Relaxed structures: PtNiGeSi

In PtNiGeSi, every Pt atom was replaced by Co or Pd. Each began in the structure of PtNiGeSi, and the atoms and the lattice relaxed within its symmetry.

CoNiGeSi (P21/m), relaxed in PBEsol:
{"group": "P2_1/m", "cell": {"a": 5.1, "b": 3.322, "c": 5.819, "beta": 90.44}, "sites": [["Co", "2e", 0.0095, 0.25, 0.8121], ["Ge", "2e", 0.1841, 0.25, 0.4187], ["Ni", "2e", 0.4954, 0.75, 0.2903], ["Si", "2e", 0.3015, 0.75, 0.9207]]}

CoNiGeSi (P21/m), held on the lattice of PtNiGeSi, relaxed in PBEsol:
{"group": "P2_1/m", "cell": {"a": 5.308, "b": 3.543, "c": 5.992, "beta": 90.12}, "sites": [["Co", "2e", 0.007, 0.75, 0.1913], ["Ge", "2e", 0.1895, 0.75, 0.5845], ["Ni", "2e", 0.4997, 0.25, 0.7217], ["Si", "2e", 0.2905, 0.25, 0.0838]]}
